Relaxed structures: Ti6Rh7Al16

In Ti6Rh7Al16, one Al atom in 16 (9-fold site) was replaced by Ge or Cd. All runs used one cell of 29 atoms, in which the atoms and the lattice relaxed.

Ti6Rh7Al16 (Fm-3m), relaxed in HSE06:
{"group": "Fm-3m", "cell": {"a": 12.024}, "sites": [["Al", "32f", 0.1201, 0.1201, 0.1201], ["Al", "32f", 0.1583, 0.1583, 0.3417], ["Rh", "4a", 0, 0, 0], ["Rh", "24d", 0, 0.25, 0.25], ["Ti", "24e", 0, 0, 0.3245]]}

Ti6Rh7Al16 (Fm-3m), relaxed in HSE12:
{"group": "Fm-3m", "cell": {"a": 12.005}, "sites": [["Al", "32f", 0.1201, 0.1201, 0.1201], ["Al", "32f", 0.1583, 0.1583, 0.3417], ["Rh", "4a", 0, 0, 0], ["Rh", "24d", 0, 0.25, 0.25], ["Ti", "24e", 0, 0, 0.325]]}

Ge substituting for Al (9-fold site) in Ti6Rh7Al16 (Fm-3m), 1 in 16, relaxed in r2SCAN:
{"group": "R3m", "cell": {"a": 8.512, "c": 20.879}, "sites": [["Al", "3a", 0, 0, 0.12], ["Al", "3a", 0, 0, 0.341], ["Al", "3a", 0, 0, 0.8798], ["Al", "9b", 0.0132, 0.5066, 0.6268], ["Al", "9b", 0.0907, 0.5454, 0.8862], ["Al", "9b", 0.1736, 0.3472, 0.7076], ["Al", "9b", 0.2109, 0.4219, 0.4476], ["Ge", "3a", 0, 0, 0.6515], ["Rh", "3a", 0, 0, 0.9996], ["Rh", "9b", 0.0006, 0.5003, 0.4999], ["Rh", "9b", 0.1676, 0.3352, 0.3337], ["Ti", "9b", 0.0895, 0.5448, 0.2268], ["Ti", "9b", 0.2151, 0.4302, 0.1074]]}

Ge substituting for Al (9-fold site) in Ti6Rh7Al16 (Fm-3m), 1 in 16, relaxed in PBEsol:
{"group": "R3m", "cell": {"a": 8.488, "c": 20.822}, "sites": [["Al", "3a", 0, 0, 0.12], ["Al", "3a", 0, 0, 0.3418], ["Al", "3a", 0, 0, 0.8799], ["Al", "9b", 0.0132, 0.5066, 0.6268], ["Al", "9b", 0.0888, 0.5444, 0.886], ["Al", "9b", 0.1737, 0.3473, 0.7076], ["Al", "9b", 0.2104, 0.4209, 0.4477], ["Ge", "3a", 0, 0, 0.6511], ["Rh", "3a", 0, 0, 0.9997], ["Rh", "9b", 0.0004, 0.5002, 0.5], ["Rh", "9b", 0.1677, 0.3353, 0.3336], ["Ti", "9b", 0.0895, 0.5447, 0.227], ["Ti", "9b", 0.215, 0.43, 0.1073]]}

Ge substituting for Al (9-fold site) in Ti6Rh7Al16 (Fm-3m), 1 in 16, relaxed in HSE06:
{"group": "R3m", "cell": {"a": 8.499, "c": 20.822}, "sites": [["Al", "3a", 0, 0, 0.1203], ["Al", "3a", 0, 0, 0.3417], ["Al", "3a", 0, 0, 0.8796], ["Al", "9b", 0.0127, 0.5063, 0.6266], ["Al", "9b", 0.0889, 0.5445, 0.8859], ["Al", "9b", 0.1733, 0.3467, 0.7076], ["Al", "9b", 0.2105, 0.4211, 0.4477], ["Ge", "3a", 0, 0, 0.6524], ["Rh", "3a", 0, 0, 0.9996], ["Rh", "9b", 0.0003, 0.5002, 0.4999], ["Rh", "9b", 0.1675, 0.335, 0.3335], ["Ti", "9b", 0.095, 0.5475, 0.2256], ["Ti", "9b", 0.2171, 0.4343, 0.1086]]}

Ge substituting for Al (9-fold site) in Ti6Rh7Al16 (Fm-3m), 1 in 16, relaxed in HSE12:
{"group": "R3m", "cell": {"a": 8.485, "c": 20.785}, "sites": [["Al", "3a", 0, 0, 0.1204], ["Al", "3a", 0, 0, 0.3417], ["Al", "3a", 0, 0, 0.8795], ["Al", "9b", 0.0125, 0.5062, 0.6266], ["Al", "9b", 0.0889, 0.5445, 0.8859], ["Al", "9b", 0.1732, 0.3464, 0.7076], ["Al", "9b", 0.2105, 0.4211, 0.4477], ["Ge", "3a", 0, 0, 0.6526], ["Rh", "3a", 0, 0, 0.9996], ["Rh", "9b", 0.0003, 0.5001, 0.4999], ["Rh", "9b", 0.1675, 0.335, 0.3335], ["Ti", "9b", 0.0959, 0.5479, 0.2255], ["Ti", "9b", 0.2175, 0.4349, 0.1087]]}

Cd substituting for Al (9-fold site) in Ti6Rh7Al16 (Fm-3m), 1 in 16, relaxed in r2SCAN:
{"group": "R3m", "cell": {"a": 8.58, "c": 20.874}, "sites": [["Al", "3a", 0, 0, 0.1213], ["Al", "3a", 0, 0, 0.6585], ["Al", "3a", 0, 0, 0.8801], ["Al", "9b", 0.0181, 0.5091, 0.626], ["Al", "9b", 0.0899, 0.545, 0.8871], ["Al", "9b", 0.1731, 0.3462, 0.7069], ["Al", "9b", 0.2104, 0.4208, 0.4475], ["Cd", "3a", 0, 0, 0.3412], ["Rh", "3a", 0, 0, 0.0018], ["Rh", "9b", 0.1668, 0.3337, 0.8336], ["Rh", "9b", 0.174, 0.3481, 0.3324], ["Ti", "9b", 0.098, 0.549, 0.2251], ["Ti", "9b", 0.2062, 0.4125, 0.1071]]}

Cd substituting for Al (9-fold site) in Ti6Rh7Al16 (Fm-3m), 1 in 16, relaxed in PBEsol:
{"group": "R3m", "cell": {"a": 8.558, "c": 20.801}, "sites": [["Al", "3a", 0, 0, 0.1211], ["Al", "3a", 0, 0, 0.6581], ["Al", "3a", 0, 0, 0.8802], ["Al", "9b", 0.0173, 0.5087, 0.6263], ["Al", "9b", 0.0884, 0.5442, 0.8868], ["Al", "9b", 0.1732, 0.3464, 0.7068], ["Al", "9b", 0.2099, 0.4198, 0.4477], ["Cd", "3a", 0, 0, 0.3415], ["Rh", "3a", 0, 0, 0.0017], ["Rh", "9b", 0.1669, 0.3337, 0.8336], ["Rh", "9b", 0.1738, 0.3477, 0.3324], ["Ti", "9b", 0.0984, 0.5492, 0.2251], ["Ti", "9b", 0.2075, 0.4151, 0.1071]]}

Cd substituting for Al (9-fold site) in Ti6Rh7Al16 (Fm-3m), 1 in 16, relaxed in HSE06:
{"group": "R3m", "cell": {"a": 8.562, "c": 20.856}, "sites": [["Al", "3a", 0, 0, 0.1216], ["Al", "3a", 0, 0, 0.6581], ["Al", "3a", 0, 0, 0.88], ["Al", "9b", 0.0189, 0.5095, 0.6257], ["Al", "9b", 0.0884, 0.5442, 0.8872], ["Al", "9b", 0.173, 0.346, 0.7071], ["Al", "9b", 0.2094, 0.4188, 0.4477], ["Cd", "3a", 0, 0, 0.341], ["Rh", "3a", 0, 0, 0.0021], ["Rh", "9b", 0.1671, 0.3341, 0.8333], ["Rh", "9b", 0.1741, 0.3482, 0.3326], ["Ti", "9b", 0.1029, 0.5515, 0.2238], ["Ti", "9b", 0.2058, 0.4116, 0.1084]]}

Cd substituting for Al (9-fold site) in Ti6Rh7Al16 (Fm-3m), 1 in 16, relaxed in HSE12:
{"group": "R3m", "cell": {"a": 8.544, "c": 20.84}, "sites": [["Al", "3a", 0, 0, 0.1218], ["Al", "3a", 0, 0, 0.6579], ["Al", "3a", 0, 0, 0.8799], ["Al", "9b", 0.0193, 0.5097, 0.6256], ["Al", "9b", 0.0881, 0.544, 0.8874], ["Al", "9b", 0.1729, 0.3458, 0.7071], ["Al", "9b", 0.2091, 0.4183, 0.4477], ["Cd", "3a", 0, 0, 0.3407], ["Rh", "3a", 0, 0, 0.0023], ["Rh", "9b", 0.1671, 0.3343, 0.8332], ["Rh", "9b", 0.1739, 0.3479, 0.3327], ["Ti", "9b", 0.104, 0.552, 0.2235], ["Ti", "9b", 0.2043, 0.4087, 0.1085]]}
